Relaxed structures: SrSiO3

In SrSiO3, a fraction x of the O atoms was replaced by S. Every composition used one cell of 10 atoms with 6 of these sites, and the atoms and the lattice relaxed.

SrSiSO2 (P4/mmm), relaxed in r2SCAN (VASP):
{"group": "P4/mmm", "cell": {"a": 3.799, "c": 4.566}, "sites": [["O", "2e", 0, 0.5, 0.5], ["S", "1c", 0.5, 0.5, 0], ["Si", "1d", 0.5, 0.5, 0.5], ["Sr", "1a", 0, 0, 0]]}

SrSiSO2 (P4/mmm), relaxed in PBEsol (VASP):
{"group": "P4/mmm", "cell": {"a": 3.79, "c": 4.553}, "sites": [["O", "2e", 0, 0.5, 0.5], ["S", "1c", 0.5, 0.5, 0], ["Si", "1d", 0.5, 0.5, 0.5], ["Sr", "1a", 0, 0, 0]]}

Sr2Si2S3O3 (Fmmm), unstable to distortion according to a learned potential, relaxed in PBEsol (VASP):
{"group": "Fmmm", "cell": {"a": 7.145, "b": 8.667, "c": 9.428}, "sites": [["O", "4b", 0, 0, 0.5], ["O", "8e", 0.25, 0.25, 0], ["S", "4a", 0, 0, 0], ["S", "8c", 0, 0.25, 0.25], ["Si", "8h", 0, 0.224, 0.5], ["Sr", "8d", 0.25, 0, 0.25]]}

Sr2Si2S5O (I4/mmm), unstable to distortion according to a learned potential, relaxed in PBEsol (VASP):
{"group": "I4/mmm", "cell": {"a": 6.69, "c": 8.037}, "sites": [["O", "2b", 0, 0, 0.5], ["S", "2a", 0, 0, 0], ["S", "8f", 0.25, 0.25, 0.25], ["Si", "4e", 0, 0, 0.2865], ["Sr", "4c", 0, 0.5, 0]]}

SrSiS3 (Pm-3m), relaxed in r2SCAN (VASP):
{"group": "Pm-3m", "cell": {"a": 4.654}, "sites": [["S", "3c", 0, 0.5, 0.5], ["Si", "1b", 0.5, 0.5, 0.5], ["Sr", "1a", 0, 0, 0]]}

SrSiS3 (Pm-3m), relaxed in PBEsol (VASP):
{"group": "Pm-3m", "cell": {"a": 4.617}, "sites": [["S", "3c", 0, 0.5, 0.5], ["Si", "1b", 0.5, 0.5, 0.5], ["Sr", "1a", 0, 0, 0]]}
